Crystal record: Ni4InGa3 (Im-3m)

This crystal was derived from NiIn (Pm-3m) by replacing 75% of the In by Ga in an ordered pattern.

The geometry is from r2SCAN (VASP, 450 eV cutoff) under symmetry constraints. Values from PBEsol (VASP) and BEEF-vdW (VASP) follow a separate relaxation.

Computing times, on virtual CPUs of a shared Intel Xeon server
Method | k-points | One run
r2SCAN (VASP) | 8×8×8 | 2.7 min on 2 CPUs
PBEsol (VASP) | 8×8×8 | 59 s on 1 CPU
BEEF-vdW (VASP) | 8×8×8 | 2.2 min on 1 CPU
SCAN (VASP) | 8×8×8 | 8 min on 1 CPU
HSE06 (VASP) | 6×6×6 | 14 min on 16 CPUs
N12-SX (VASP) | 6×6×6 | 14 min on 16 CPUs
One run is the wall time to compute the 8-atom cell from scratch, at fixed geometry with those k-points, plus any analysis of its bands, orbitals and charges, which differs between methods. HSE06 (VASP) takes its exact exchange from every second k-point along each axis. N12-SX (VASP) takes its exact exchange from every second k-point along each axis.

The properties listed below are for a state with no moment on Ni. BEEF-vdW is a GGA with nonlocal correlation for dispersion forces, fitted with surface chemistry in mind. The density of states is a broadened average over interpolated bands, and can be 20% or more from the value at the Fermi level itself.

Property | r2SCAN | PBEsol | BEEF-vdW
Formation energy (eV/atom) | −0.262 | −0.304 | −0.244
Volume per atom (Å³) | 12.79 | 12.69 | 13.46
Bulk modulus (GPa) | n/a | 163 | 133
Density of states within 0.4 eV of E_F (states/eV per atom) | 0.44 | 0.46 | 0.49
Shear modulus (GPa) | n/a | 48 | 41
Debye temperature from elasticity (K) | n/a | 330 | 306

It has no band gap in r2SCAN, and the states at the Fermi level are mainly Ni d.

At 0 K, PBEsol finds no imaginary vibration at the zone centre. Its r2SCAN energy of mixing from NiIn and NiGa in the Pm-3m structure is +55 meV/atom.

The crystal is cubic (Im-3m). Its primitive cell in extended XYZ format, in Å:
8
Lattice="2.9466 2.9466 2.9466 -2.9466 2.9466 -2.9466 -2.9466 -2.9466 2.9466" pbc="T T T"
Ni 0 0 0
Ni -2.947 0 0
Ni 0 0 2.947
Ni 0 2.947 0
Ga 1.473 1.473 1.473
Ga -1.473 1.473 1.473
Ga -1.473 -1.473 1.473
In -1.473 1.473 -1.473